Relaxed structures from a DFT study of Ni on La's site in La2O3 (P-3m1)

They can include metastable forms and reference structures, such as a clean host or a free molecule. Learned potentials proposed many of the starting structures, and made any amorphous part.

A periodic cell (La23NiO36, charge -1, atomic moments summing to 1.9 μB), relaxed in r2SCAN:
60
Lattice="7.8705 0 -6.1266 -3.9353 6.8161 -6.1266 3.9353 6.8161 6.1266" pbc="T T T"
O 5.959 5.745 -8.353
O 1.982 5.694 -8.266
O 3.994 9.101 -8.245
La 2.001 7.972 -7.724
La 3.991 4.539 -7.629
La 5.947 7.944 -7.594
O 5.74 3.593 -6.268
O -0.038 6.839 -6.069
O 4.034 6.797 -6.121
O 1.99 10.246 -6.112
O 5.971 10.176 -6.135
La 0.02 9.105 -4.653
La 3.994 2.263 -4.608
La 5.939 5.598 -4.62
La -1.972 5.728 -4.626
La 1.959 5.67 -4.632
La 3.985 9.06 -4.642
La 7.919 9.067 -4.589
La 5.984 12.535 -4.606
O 5.869 1.106 -3.964
Ni 8.391 2.56 -4.03
O 7.918 4.352 -4.001
O -0.006 4.528 -3.957
O 3.93 4.546 -3.95
O 2.002 7.95 -4.003
O 5.948 7.912 -3.966
O -2.098 8.073 -4.042
O 3.998 11.344 -3.99
O 7.922 11.333 -3.931
O 3.949 2.258 -2.161
O 1.946 5.694 -2.21
O 5.97 5.658 -2.192
O 9.815 5.67 -2.19
O 0.021 9.015 -2.217
O 7.904 9.041 -2.162
O 3.964 9.065 -2.211
O 2.041 12.495 -2.185
O 0.03 2.262 -2.126
La 0.001 4.518 -1.452
La 3.927 4.548 -1.503
La 1.998 7.941 -1.537
La 5.936 7.934 -1.514
La 0.024 11.344 -1.506
La 3.975 11.331 -1.525
La 1.974 1.128 -1.444
La 7.899 4.561 -1.45
La 9.898 7.941 -1.433
O 2.171 3.543 -0.072
O 0.021 13.346 -0.139
O 0.032 6.76 0.035
O 3.947 6.81 -0.019
O 7.883 6.791 -0.023
O 1.997 10.181 -0.028
O 5.866 10.202 -0.016
La 2 5.653 1.513
La 5.954 5.685 1.532
La 3.966 9.086 1.519
O 3.984 4.552 2.186
O 2.015 7.939 2.205
O 5.931 7.958 2.189

A periodic cell (La23NiO36, charge -2, atomic moments summing to 1 μB), relaxed in r2SCAN:
60
Lattice="7.8705 0 -6.1266 -3.9353 6.8161 -6.1266 3.9353 6.8161 6.1266" pbc="T T T"
O 1.949 5.661 -8.295
O 5.929 5.723 -8.305
O 3.935 9.093 -8.201
La 1.96 7.948 -7.748
La 5.907 7.973 -7.658
La 3.952 4.531 -7.644
O 5.634 3.531 -6.283
O -0.055 6.787 -6.104
O 3.915 6.781 -6.122
O 5.968 10.175 -6.133
La 3.93 9.054 -4.686
La 3.935 2.257 -4.605
La 5.884 5.6 -4.633
La -1.993 5.736 -4.61
La 1.927 5.685 -4.635
La -0.04 9.135 -4.632
La 7.874 9.059 -4.618
La 5.955 12.511 -4.626
O 5.731 1.034 -3.958
O 3.886 4.537 -3.956
O 7.845 4.471 -3.997
O 5.896 7.909 -4.013
O -2.036 8.003 -4.016
O 1.953 7.957 -4.015
O 3.971 11.339 -4.028
Ni 8.667 2.745 -3.895
O -0.028 4.53 -3.93
O 7.897 11.331 -3.95
O 3.931 9.07 -2.256
O 1.916 5.696 -2.209
O 5.902 5.669 -2.212
O 0.021 9.038 -2.197
O 7.848 9.042 -2.202
O 2.024 12.497 -2.201
O -0.012 2.271 -2.104
O 3.899 2.26 -2.137
O 9.791 5.713 -2.141
La 3.895 4.548 -1.512
La 7.846 4.551 -1.529
La 1.979 7.947 -1.54
La 5.887 7.931 -1.545
La 3.938 11.322 -1.547
La -0.005 11.362 -1.523
La 1.922 1.113 -1.436
La -0.008 4.526 -1.446
La 9.833 7.981 -1.429
O 2.154 3.588 -0.064
O 0.06 13.325 -0.145
O 5.883 3.465 0.001
O 0.031 6.783 0.014
O 3.94 6.848 -0.046
O 7.789 6.833 -0.048
O 2.006 10.154 -0.037
O 5.811 10.196 -0.021
La 1.948 5.641 1.543
La 5.936 5.692 1.511
La 3.922 9.095 1.531
O 3.972 4.589 2.178
O 1.979 7.952 2.216
O 5.873 7.96 2.208

A periodic cell (La23NiO36, charge +2, atomic moments summing to 1 μB), relaxed in r2SCAN:
60
Lattice="7.8705 0 -6.1266 -3.9353 6.8161 -6.1266 3.9353 6.8161 6.1266" pbc="T T T"
O 3.922 9.235 -8.728
O 2.005 5.754 -8.267
O 5.952 5.758 -8.329
La 3.94 4.595 -7.679
La 5.772 8.045 -7.737
La 2.01 8.065 -7.663
O 2.068 3.422 -6.154
O 5.876 3.483 -6.21
O 4.048 6.99 -6.175
O 2.137 10.209 -6.216
O 5.784 10.183 -6.215
O 0.055 6.948 -6.065
O 8.006 6.605 -5.901
O 7.778 0.291 -5.84
O 7.101 3.485 -5.332
La 5.926 5.781 -4.715
La 3.963 2.333 -4.607
La -1.942 5.679 -4.626
La 1.981 5.757 -4.631
La 7.992 9.043 -4.584
La -0.015 9.115 -4.639
La 5.896 12.52 -4.562
La 3.983 9.116 -4.548
Ni 7.796 1.579 -4.353
O -2.196 8.057 -4.152
O 5.985 1.184 -4.033
O 0.031 4.578 -4.033
O 3.988 4.62 -4.05
O 7.876 11.356 -3.985
O 1.994 8.031 -3.933
O 5.982 8.005 -3.935
O 3.949 11.389 -3.835
O 6.134 5.677 -2.363
O 0.067 2.324 -2.16
O 4.006 2.311 -2.217
O 9.839 5.633 -2.22
O 2.015 5.742 -2.224
O -0.049 9.012 -2.152
O 3.999 9.079 -2.068
O 8.002 9.106 -2.12
O 1.949 12.591 -1.96
La 4.034 4.609 -1.58
La 0.099 4.578 -1.467
La 9.96 7.936 -1.492
La 2.005 7.982 -1.524
La 6.023 7.955 -1.516
La 0.017 11.273 -1.489
La 2.026 1.271 -1.393
La 3.965 11.384 -1.441
La 7.904 4.55 -1.342
O 2.383 3.653 -0.082
O 7.875 6.726 0.03
O 1.925 10.203 -0.011
O 4.023 6.701 0.085
La 2.18 5.688 1.434
La 4.024 9.114 1.523
La 5.947 5.749 1.638
O 2.091 7.949 2.179
O 5.973 8.001 2.228
O 4.071 4.503 2.293

A periodic cell (La23NiO36, charge +2, atomic moments summing to 2.8 μB), relaxed in r2SCAN:
60
Lattice="7.8705 0 -6.1266 -3.9353 6.8161 -6.1266 3.9353 6.8161 6.1266" pbc="T T T"
O 3.93 9.315 -8.448
O 5.962 5.751 -8.322
O 2.027 5.765 -8.193
La 5.832 8.017 -7.665
La 3.96 4.592 -7.625
La 1.987 8.055 -7.577
O 7.665 13.311 -6.297
O 2.014 10.222 -6.16
O 5.888 10.195 -6.164
O 2.067 3.394 -6.14
O 6.042 3.442 -6.099
O -0.014 6.941 -6.077
O 4.095 6.968 -6.112
O 7.928 6.686 -5.98
O 7.218 3.589 -5.186
La 5.937 5.827 -4.654
La -0.044 9.133 -4.665
La 3.99 2.285 -4.613
La -1.976 5.663 -4.649
La 1.988 5.734 -4.63
La 7.99 9.087 -4.564
La 5.996 12.546 -4.557
La 3.992 9.118 -4.534
O -2.379 8.083 -4.21
Ni 7.784 2.061 -4.142
O 4.01 4.594 -4.062
O 6.123 1.214 -3.982
O 0.026 4.581 -4.027
O 1.991 8.017 -3.981
O 5.985 8.028 -3.883
O 4 11.397 -3.92
O 7.905 11.352 -3.874
O 9.667 5.556 -2.404
O 6.128 5.684 -2.295
O 0.06 2.3 -2.157
O 4.014 2.262 -2.239
O 2.022 5.742 -2.234
O -0.069 8.969 -2.234
O 3.976 9.101 -2.089
O 8.026 9.118 -2.07
O 2.018 12.547 -2.107
La 4.039 4.581 -1.578
La 1.976 7.992 -1.558
La 2.012 1.199 -1.452
La 0.101 4.567 -1.514
La 9.962 7.821 -1.538
La 6.013 7.989 -1.48
La -0.023 11.333 -1.522
La 3.965 11.397 -1.479
La 7.914 4.612 -1.207
O 2.343 3.62 -0.119
O 4.018 6.737 0.045
O 7.98 6.811 0.041
O 1.905 10.247 0.015
La 2.137 5.688 1.362
La 4.015 9.113 1.502
La 5.931 5.723 1.605
O 2.086 7.938 2.144
O 4.024 4.537 2.22
O 5.972 7.995 2.193

A periodic cell (La23NiO36, charge +2, atomic moments summing to 4.6 μB), relaxed in r2SCAN:
60
Lattice="7.8705 0 -6.1266 -3.9353 6.8161 -6.1266 3.9353 6.8161 6.1266" pbc="T T T"
O 5.951 5.801 -8.448
O 1.965 5.809 -8.324
O 3.969 9.125 -8.166
La 3.956 4.588 -7.666
La 5.939 7.913 -7.513
La 1.965 7.989 -7.495
O 5.711 3.678 -6.271
O 7.729 13.308 -6.289
O 2.082 3.454 -6.14
O 7.81 6.727 -6.102
O 4.035 6.817 -6.131
O -0.009 6.952 -6.096
O 1.952 10.181 -6.115
O 5.927 10.284 -6.11
La 3.99 2.341 -4.704
La -2 5.673 -4.7
La 1.985 5.67 -4.59
La 5.94 5.655 -4.624
La 0 9.109 -4.628
La 3.973 9.094 -4.557
La 7.929 9.086 -4.594
La 5.979 12.527 -4.622
O 7.904 4.015 -4.307
O 6.363 1.4 -4.183
O -2.369 8.185 -4.177
O -0.016 4.553 -4.028
O 2.005 7.959 -3.954
O 5.935 7.952 -3.953
O 3.972 11.373 -3.967
Ni 7.905 2.272 -3.9
O 3.965 4.573 -3.943
O 7.899 11.354 -3.936
O 4.078 2.203 -2.333
O 9.729 5.612 -2.346
O 0.03 2.282 -2.188
O 1.953 5.683 -2.169
O 6.08 5.659 -2.208
O -0.042 8.994 -2.204
O 7.938 9.062 -2.181
O 2.017 12.55 -2.171
O 3.974 9.104 -2.117
La 9.912 7.882 -1.55
La 2.035 1.216 -1.533
La -0.027 4.548 -1.54
La 4.013 4.542 -1.538
La 1.991 7.939 -1.532
La 5.967 7.96 -1.534
La 0.003 11.336 -1.538
La 3.955 11.396 -1.534
La 7.943 4.586 -1.323
O 2.365 3.447 -0.162
O 3.981 6.738 -0.02
O 8.048 6.805 0.017
O 1.932 10.278 -0.013
La 2.044 5.626 1.412
La 5.922 5.718 1.546
La 3.97 9.096 1.468
O 2.031 7.903 2.089
O 5.96 8.008 2.11
O 3.984 4.55 2.183

A periodic cell (La47NiO72, charge -1, atomic moments summing to 1.9 μB), relaxed in r2SCAN:
120
Lattice="-11.8058 -6.8161 0 0 -13.6322 0 -7.8705 0 12.2532" pbc="T T T"
O -11.813 -13.749 0.049
O -3.837 -13.589 0.047
O -7.971 -6.744 0.05
La -9.868 -14.864 1.509
La -5.885 -14.763 1.499
La -11.806 -11.376 1.5
La -7.871 -11.356 1.487
La -3.839 -11.35 1.509
La -1.931 -8.049 1.502
La -9.907 -7.854 1.51
La -5.911 -7.944 1.5
La -7.967 -4.517 1.503
La -3.933 -4.55 1.492
La -1.904 -1.079 1.503
O -9.836 -12.534 2.138
O -5.871 -12.476 2.139
O -7.908 -9.062 2.135
O -5.932 -5.662 2.139
O -1.966 -5.72 2.141
O -3.905 -2.263 2.143
Ni -11.835 -18.176 2.232
O -11.773 -16.163 2.167
O -7.846 -15.887 2.199
O -1.761 -12.395 2.17
O -11.796 -9.112 2.196
O -3.952 -9.082 2.196
O -10.071 -5.523 2.162
O -13.74 -14.793 3.939
O -9.853 -14.784 3.949
O -5.882 -14.755 3.942
O -11.803 -11.382 3.94
O -7.871 -11.355 3.92
O -3.908 -11.371 3.946
O -13.769 -7.933 3.946
O -9.845 -7.908 3.942
O -5.92 -7.944 3.938
O -7.898 -4.555 3.943
O -3.933 -4.549 3.923
O -11.825 -18.177 4.224
La -7.853 -15.899 4.621
La -13.775 -12.51 4.584
La -9.829 -12.505 4.585
La -5.9 -12.482 4.586
La -11.805 -9.101 4.62
La -7.886 -9.083 4.582
La -3.941 -9.08 4.619
La -5.909 -5.672 4.584
La -3.925 -2.277 4.588
La -13.795 -19.33 4.659
La -11.795 -15.891 4.654
La -9.833 -5.674 4.65
O -11.797 -13.633 6.12
O -7.867 -13.625 6.091
O -3.937 -13.628 6.12
O -13.775 -10.225 6.083
O -9.835 -10.222 6.088
O -5.906 -10.224 6.09
O -7.872 -6.821 6.118
O -3.924 -6.817 6.076
O -9.784 -3.384 6.143
O -5.901 -3.415 6.077
O -13.828 -17.003 6.157
O -11.813 -6.881 6.152
La -15.748 -18.164 7.639
La -13.771 -14.771 7.635
La -9.824 -14.765 7.641
La -15.738 -11.36 7.604
La -11.794 -11.384 7.636
La -7.869 -11.359 7.636
La -13.77 -7.955 7.64
La -9.841 -7.963 7.64
La -5.927 -7.949 7.632
La -11.808 -4.546 7.614
La -7.87 -4.545 7.635
La -5.886 -1.114 7.634
O -15.752 -15.883 8.277
O -11.798 -15.92 8.265
O -13.783 -12.489 8.269
O -9.815 -12.489 8.299
O -5.919 -12.48 8.298
O -15.741 -9.101 8.27
O -11.814 -9.108 8.281
O -7.873 -9.11 8.299
O -13.764 -5.674 8.268
O -9.851 -5.676 8.266
O -5.889 -5.673 8.266
O -7.847 -2.273 8.275
O -15.733 -18.196 10.044
O -9.856 -14.763 10.048
O -17.741 -14.746 10.048
O -9.82 -7.939 10.049
O -13.712 -14.74 10.071
O -15.739 -11.358 10.058
O -11.803 -11.399 10.056
O -7.87 -11.36 10.119
O -17.674 -7.931 10.051
O -13.825 -7.918 10.082
O -7.875 -4.609 10.074
O -11.806 -4.547 10.069
La -15.741 -15.893 10.733
La -11.783 -15.908 10.733
La -17.691 -12.505 10.734
La -13.771 -12.479 10.736
La -15.76 -9.096 10.738
La -11.808 -9.095 10.739
La -13.784 -5.658 10.735
La -9.851 -5.7 10.734
La -7.859 -2.275 10.735
La -17.722 -19.292 10.792
La -9.814 -12.493 10.794
La -7.87 -9.11 10.793
O -17.445 -16.89 12.12
O -10.085 -10.08 12.139
O -7.87 -0.293 12.13
O -13.761 -17.013 12.231
O -15.707 -13.62 12.217
O -17.712 -10.257 12.214
O -13.794 -10.207 12.225
O -11.825 -6.825 12.238
O -9.821 -3.431 12.237

A periodic cell (La47NiO72, charge +1, atomic moments summing to 3.7 μB), relaxed in r2SCAN:
120
Lattice="-11.8058 -6.8161 0 0 -13.6322 0 -7.8705 0 12.2532" pbc="T T T"
O -5.943 -17.053 0.017
O -7.904 -13.666 0.015
O -9.843 -10.182 0.015
O -5.863 -10.242 0.002
O -3.909 -6.854 0.018
O -1.952 -3.383 0.007
O -11.811 -13.805 0.092
O -3.792 -13.556 0.086
O -8.014 -6.738 0.092
La -9.82 -14.838 1.468
La -5.884 -14.764 1.514
La -11.808 -11.384 1.513
La -7.864 -11.372 1.496
La -3.869 -11.329 1.495
La -9.891 -7.96 1.477
La -1.992 -8.012 1.477
La -5.917 -7.948 1.513
La -7.915 -4.499 1.461
La -3.936 -4.542 1.494
La -1.901 -1.099 1.489
O -11.838 -16.374 2.081
O -9.834 -12.534 2.138
O -5.868 -12.483 2.145
O -1.591 -12.276 2.131
O -7.89 -9.09 2.145
O -5.925 -5.665 2.138
O -1.975 -5.708 2.144
O -10.265 -5.48 2.068
O -3.9 -2.258 2.141
O -7.841 -15.891 2.207
O -11.808 -9.126 2.209
O -3.966 -9.081 2.212
Ni -11.786 -18.172 2.295
O -13.712 -14.808 3.904
O -9.915 -14.821 3.888
O -7.871 -11.372 3.93
O -3.879 -11.397 3.922
O -13.771 -7.885 3.913
O -9.836 -7.886 3.902
O -7.958 -4.595 3.881
O -3.94 -4.545 3.926
O -5.887 -14.766 3.953
O -11.805 -11.39 3.953
O -5.925 -7.942 3.956
O -11.791 -18.176 4.184
La -7.876 -15.916 4.613
La -13.788 -12.515 4.583
La -9.831 -12.525 4.579
La -5.893 -12.491 4.59
La -11.807 -9.097 4.62
La -7.888 -9.1 4.585
La -3.937 -9.086 4.623
La -5.922 -5.662 4.575
La -3.916 -2.273 4.583
La -13.802 -19.331 4.726
La -11.814 -15.869 4.741
La -9.81 -5.716 4.746
O -13.785 -17.025 6.132
O -11.798 -13.7 6.109
O -7.907 -13.667 6.075
O -13.779 -10.2 6.069
O -9.843 -10.201 6.081
O -5.885 -10.235 6.083
O -15.711 -6.802 6.118
O -11.8 -6.849 6.131
O -7.928 -6.787 6.107
O -3.905 -6.828 6.072
O -9.804 -3.397 6.14
O -5.947 -3.447 6.064
La -15.74 -11.373 7.601
La -11.793 -11.371 7.63
La -7.873 -11.363 7.635
La -5.916 -7.965 7.633
La -5.899 -1.129 7.628
La -15.759 -18.18 7.654
La -13.774 -14.763 7.663
La -9.819 -14.764 7.661
La -13.784 -7.966 7.654
La -9.841 -7.973 7.661
La -11.806 -4.546 7.669
La -7.86 -4.548 7.662
O -15.745 -15.893 8.276
O -11.802 -15.919 8.292
O -13.779 -12.484 8.27
O -9.825 -12.484 8.287
O -5.927 -12.498 8.281
O -15.751 -9.116 8.267
O -11.824 -9.104 8.281
O -7.867 -9.111 8.285
O -13.764 -5.681 8.282
O -9.847 -5.677 8.289
O -5.885 -5.691 8.274
O -7.851 -2.284 8.292
O -17.739 -14.758 10.049
O -11.803 -11.398 10.046
O -17.673 -7.943 10.044
O -15.74 -18.212 10.053
O -9.855 -14.754 10.066
O -13.712 -14.731 10.111
O -15.741 -11.37 10.087
O -7.871 -11.364 10.122
O -13.838 -7.927 10.108
O -9.818 -7.942 10.057
O -7.861 -4.617 10.116
O -11.808 -4.549 10.114
La -15.74 -15.904 10.73
La -11.773 -15.9 10.749
La -17.684 -12.532 10.732
La -13.756 -12.465 10.734
La -15.774 -9.105 10.727
La -11.816 -9.096 10.736
La -13.792 -5.665 10.742
La -9.847 -5.709 10.745
La -7.862 -2.282 10.737
La -17.731 -19.31 10.787
La -9.821 -12.485 10.789
La -7.876 -9.116 10.789
O -10.1 -10.059 12.142
O -7.848 -0.312 12.147
O -17.425 -16.892 12.153

A periodic cell (La47NiO72, charge +3, atomic moments summing to 1.9 μB), relaxed in r2SCAN:
120
Lattice="-11.8058 -6.8161 0 0 -13.6322 0 -7.8705 0 12.2532" pbc="T T T"
O -7.921 -13.661 0.042
O -3.916 -13.616 0.044
O -5.903 -10.22 0
O -3.867 -6.882 0.042
O -7.909 -6.792 0.03
O -1.793 -10.319 0.149
O -11.785 -13.91 0.168
O -11.893 -20.137 0.341
O -0.601 -10.395 0.907
La -9.717 -14.769 1.389
La -2.017 -7.88 1.441
La -5.889 -14.772 1.501
La -11.781 -11.389 1.512
La -7.879 -11.353 1.517
La -3.982 -11.405 1.542
La -9.84 -7.955 1.485
La -5.912 -7.961 1.506
La -3.952 -4.551 1.497
La -7.912 -4.521 1.471
La -1.978 -1.168 1.504
Ni -11.89 -18.883 1.819
O -10.068 -5.563 1.994
O -9.818 -12.524 2.15
O -1.904 -12.47 2.123
O -11.793 -9.113 2.12
O -3.909 -9.116 2.114
O -5.92 -5.678 2.135
O -1.972 -5.693 2.14
O -7.819 -15.915 2.181
O -5.918 -12.498 2.177
O -7.883 -9.08 2.165
O -3.939 -2.291 2.154
O -11.83 -18.137 3.575
O -13.616 -14.86 3.783
O -9.975 -14.895 3.78
O -11.795 -11.378 3.944
O -3.937 -11.387 3.932
O -13.774 -7.952 3.922
O -9.84 -7.913 3.887
O -7.924 -4.595 3.891
O -3.926 -4.57 3.943
O -5.911 -14.77 3.955
O -7.903 -11.376 3.982
O -5.867 -7.974 3.951
La -13.756 -19.308 4.599
La -7.885 -15.934 4.576
La -9.858 -12.592 4.569
La -13.765 -12.546 4.586
La -5.916 -12.505 4.624
La -11.804 -9.095 4.587
La -7.871 -9.089 4.601
La -3.875 -9.098 4.57
La -9.893 -5.663 4.578
La -5.918 -5.675 4.571
La -3.952 -2.284 4.601
La -11.794 -15.972 4.792
O -13.652 -17.103 6.015
O -11.81 -6.687 6.018
O -9.933 -3.499 6.041
O -15.588 -13.686 6.056
O -11.775 -13.749 6.081
O -7.962 -13.736 6.099
O -13.769 -10.217 6.122
O -5.881 -10.243 6.108
O -15.733 -6.821 6.123
O -7.887 -6.818 6.121
O -5.947 -3.431 6.058
O -9.875 -10.185 6.158
La -15.776 -18.215 7.612
La -7.88 -11.359 7.632
La -15.683 -11.346 7.606
La -11.756 -11.306 7.635
La -9.795 -7.983 7.647
La -5.845 -7.983 7.571
La -13.838 -7.939 7.613
La -7.84 -4.633 7.602
La -9.808 -14.772 7.69
La -13.725 -14.733 7.669
La -11.803 -4.589 7.683
La -5.956 -1.15 7.659
O -15.671 -15.929 8.226
O -5.832 -5.685 8.225
O -11.765 -15.927 8.321
O -13.697 -12.454 8.309
O -9.844 -12.518 8.318
O -5.941 -12.522 8.282
O -15.8 -9.079 8.301
O -7.82 -9.093 8.265
O -11.839 -9.035 8.291
O -13.787 -5.687 8.297
O -9.831 -5.724 8.327
O -7.881 -2.373 8.317
O -15.767 -18.212 10.042
O -17.656 -14.738 9.987
O -13.708 -14.716 10.095
O -15.695 -11.355 10.067
O -7.873 -11.354 10.081
O -9.808 -8.032 10.148
O -13.826 -7.939 10.085
O -7.832 -4.672 10.102
O -11.804 -4.585 10.127
O -9.763 -14.769 10.175
O -11.711 -11.292 10.178
O -17.806 -7.918 10.188
La -15.689 -15.916 10.684
La -17.606 -12.512 10.682
La -13.707 -12.455 10.749
La -15.793 -9.079 10.749
La -7.733 -9.089 10.728
La -11.892 -9.011 10.697
La -13.82 -5.656 10.739
La -9.855 -5.724 10.73
La -7.867 -2.443 10.732
La -17.722 -19.248 10.805
La -11.786 -15.923 10.76
La -9.796 -12.525 10.778
O -17.437 -16.833 12.105
O -13.782 -17.052 12.215
O -17.702 -10.244 12.233
O -9.804 -3.454 12.221

A periodic cell (La47NiO72, charge -3), relaxed in r2SCAN:
120
Lattice="-11.8058 -6.8161 0 0 -13.6322 0 -7.8705 0 12.2532" pbc="T T T"
O -11.811 -13.677 0.037
O -3.894 -13.625 0.013
O -7.91 -6.759 0.019
La -9.823 -14.83 1.509
La -5.837 -14.73 1.495
La -11.804 -11.374 1.498
La -7.87 -11.323 1.485
La -3.853 -11.332 1.526
La -1.932 -8.019 1.512
La -9.901 -7.856 1.504
La -5.918 -7.914 1.498
La -7.915 -4.472 1.509
La -3.921 -4.544 1.487
La -1.917 -1.079 1.531
O -9.821 -12.492 2.138
O -5.892 -12.451 2.144
O -7.91 -9.044 2.142
Ni -10.827 -17.597 2.205
O -11.798 -16.017 2.169
O -7.783 -15.835 2.156
O -11.785 -9.111 2.182
O -3.953 -9.043 2.181
O -1.961 -5.708 2.158
O -9.936 -5.59 2.158
O -5.908 -5.648 2.152
O -3.9 -2.268 2.167
O -2.081 -12.554 2.289
O -13.731 -14.785 3.948
O -5.861 -14.726 3.944
O -11.802 -11.387 3.936
O -7.872 -11.318 3.927
O -9.851 -7.885 3.939
O -5.939 -7.917 3.937
O -3.916 -4.544 3.94
O -9.824 -14.712 3.956
O -3.972 -11.305 3.983
O -13.757 -7.99 3.992
O -7.827 -4.535 3.951
La -13.863 -19.35 4.61
La -11.753 -15.941 4.571
La -7.863 -15.887 4.595
La -13.76 -12.512 4.603
La -9.826 -12.478 4.598
La -5.917 -12.465 4.598
La -11.786 -9.099 4.638
La -7.894 -9.041 4.594
La -3.947 -9.041 4.636
La -5.896 -5.659 4.605
La -9.85 -5.596 4.569
La -3.934 -2.275 4.611
O -11.897 -18.219 5.066
O -11.785 -13.595 6.136
O -7.848 -13.586 6.107
O -3.949 -13.612 6.089
O -13.765 -10.256 6.128
O -9.828 -10.21 6.101
O -5.947 -10.18 6.136
O -7.853 -6.81 6.125
O -3.924 -6.796 6.085
O -5.877 -3.386 6.092
O -14.078 -16.848 6.246
O -9.579 -3.261 6.164
O -11.807 -7.158 6.259
La -11.821 -4.548 7.532
La -15.75 -18.107 7.641
La -13.791 -14.786 7.617
La -9.809 -14.764 7.625
La -15.732 -11.343 7.621
La -13.726 -7.966 7.633
La -9.872 -7.958 7.642
La -7.875 -4.502 7.614
La -5.874 -1.085 7.649
La -11.8 -11.403 7.665
La -7.87 -11.338 7.66
La -5.962 -7.926 7.658
O -11.792 -15.93 8.216
O -13.764 -5.659 8.226
O -9.861 -5.651 8.229
O -15.807 -15.836 8.346
O -13.792 -12.488 8.292
O -9.809 -12.483 8.32
O -5.919 -12.457 8.32
O -15.739 -9.083 8.274
O -7.884 -9.099 8.336
O -5.891 -5.644 8.27
O -7.813 -2.23 8.315
O -11.804 -9.158 8.359
O -9.861 -14.764 10.046
O -15.722 -18.172 10.06
O -17.772 -14.702 10.073
O -13.716 -14.749 10.059
O -11.808 -11.424 10.088
O -7.874 -11.352 10.133
O -15.741 -11.337 10.066
O -17.659 -7.898 10.071
O -13.8 -7.905 10.072
O -9.832 -7.916 10.071
O -7.882 -4.574 10.06
O -11.81 -4.542 10.077
La -15.756 -15.862 10.742
La -11.789 -15.912 10.714
La -17.706 -12.472 10.734
La -13.778 -12.492 10.74
La -15.74 -9.065 10.736
La -9.854 -5.674 10.72
La -13.775 -5.648 10.722
La -7.852 -2.247 10.74
La -17.72 -19.262 10.817
La -9.81 -12.49 10.82
La -11.804 -9.103 10.761
La -7.875 -9.103 10.823
O -17.484 -16.865 12.048
O -10.091 -10.092 12.125
O -7.882 -0.276 12.114
O -13.73 -17.011 12.239
O -15.705 -13.592 12.201
O -17.711 -10.23 12.215
O -13.825 -10.175 12.224
O -11.828 -6.788 12.25
O -9.836 -3.454 12.233

A periodic cell (La47NiO72, charge -2, atomic moments summing to 1 μB), relaxed in r2SCAN:
120
Lattice="-11.8058 -6.8161 0 0 -13.6322 0 -7.8705 0 12.2532" pbc="T T T"
O -11.817 -13.652 0.037
O -3.91 -13.643 0.004
O -7.891 -6.794 0.043
O -5.878 -3.425 0.015
O -9.711 -16.973 0.05
La -9.793 -14.77 1.518
La -5.837 -14.751 1.517
La -11.812 -11.378 1.509
La -7.86 -11.336 1.502
La -3.858 -11.344 1.533
La -1.943 -8.02 1.511
La -9.892 -7.889 1.51
La -5.915 -7.942 1.511
La -3.913 -4.562 1.508
La -7.84 -4.518 1.524
La -1.918 -1.091 1.535
Ni -10.788 -17.591 1.718
O -11.781 -16.002 2.135
O -9.915 -5.611 2.145
O -7.789 -15.865 2.179
O -9.822 -12.483 2.172
O -5.885 -12.475 2.156
O -11.792 -9.119 2.199
O -7.906 -9.069 2.162
O -3.95 -9.063 2.194
O -5.883 -5.684 2.191
O -1.96 -5.718 2.18
O -3.896 -2.285 2.179
O -2.072 -12.562 2.269
O -13.738 -14.8 3.947
O -9.813 -14.744 3.942
O -7.862 -11.342 3.947
O -9.85 -7.909 3.948
O -5.852 -14.747 3.963
O -11.8 -11.395 3.961
O -3.962 -11.325 3.991
O -13.756 -7.993 4.005
O -5.933 -7.948 3.959
O -3.916 -4.561 3.965
O -7.84 -4.547 3.953
La -13.83 -19.342 4.594
La -11.766 -15.888 4.584
La -7.842 -15.895 4.624
La -13.756 -12.523 4.62
La -9.82 -12.485 4.623
La -5.905 -12.484 4.616
La -11.792 -9.112 4.646
La -7.89 -9.071 4.612
La -3.943 -9.067 4.646
La -9.815 -5.653 4.591
La -5.888 -5.688 4.633
La -3.92 -2.296 4.627
O -11.831 -18.182 4.77
O -11.784 -13.648 6.116
O -7.852 -13.613 6.111
O -3.951 -13.621 6.132
O -13.768 -10.273 6.131
O -9.828 -10.227 6.108
O -7.877 -6.824 6.12
O -3.928 -6.837 6.105
O -5.887 -3.419 6.107
O -5.937 -10.204 6.164
O -11.812 -7.062 6.247
O -9.619 -3.286 6.166
O -14.007 -16.909 6.252
La -11.833 -4.559 7.511
La -13.804 -14.819 7.643
La -9.813 -14.785 7.639
La -15.735 -11.377 7.639
La -13.746 -7.964 7.631
La -9.878 -7.958 7.646
La -7.876 -4.523 7.624
La -15.761 -18.145 7.66
La -11.806 -11.41 7.67
La -7.871 -11.357 7.679
La -5.96 -7.971 7.687
La -5.872 -1.109 7.66
O -11.802 -15.945 8.235
O -9.875 -5.652 8.225
O -13.785 -12.524 8.302
O -9.818 -12.499 8.325
O -5.926 -12.486 8.34
O -11.814 -9.159 8.332
O -15.737 -9.114 8.281
O -7.9 -9.11 8.35
O -13.773 -5.662 8.25
O -5.896 -5.696 8.29
O -7.82 -2.252 8.317
O -15.804 -15.877 8.376
O -15.759 -18.184 10.117
O -17.767 -14.78 10.138
O -13.762 -14.795 10.1
O -9.867 -14.784 10.058
O -15.743 -11.376 10.08
O -11.817 -11.431 10.09
O -17.659 -7.936 10.081
O -13.81 -7.922 10.066
O -9.847 -7.922 10.068
O -7.884 -4.594 10.054
O -11.82 -4.548 10.053
O -7.877 -11.366 10.151
La -11.793 -15.929 10.723
La -17.724 -12.502 10.746
La -15.739 -9.1 10.743
La -13.772 -5.669 10.726
La -9.866 -5.675 10.718
La -7.859 -2.276 10.748
La -17.747 -19.327 10.837
La -15.763 -15.901 10.781
La -13.775 -12.517 10.753
La -9.822 -12.512 10.822
La -11.818 -9.113 10.753
La -7.936 -9.118 10.842
O -10.087 -10.083 12.11
O -7.87 -0.296 12.112
O -15.733 -13.63 12.247
O -17.716 -10.261 12.227
O -13.823 -10.195 12.232
O -9.84 -3.474 12.235
O -11.831 -6.795 12.252
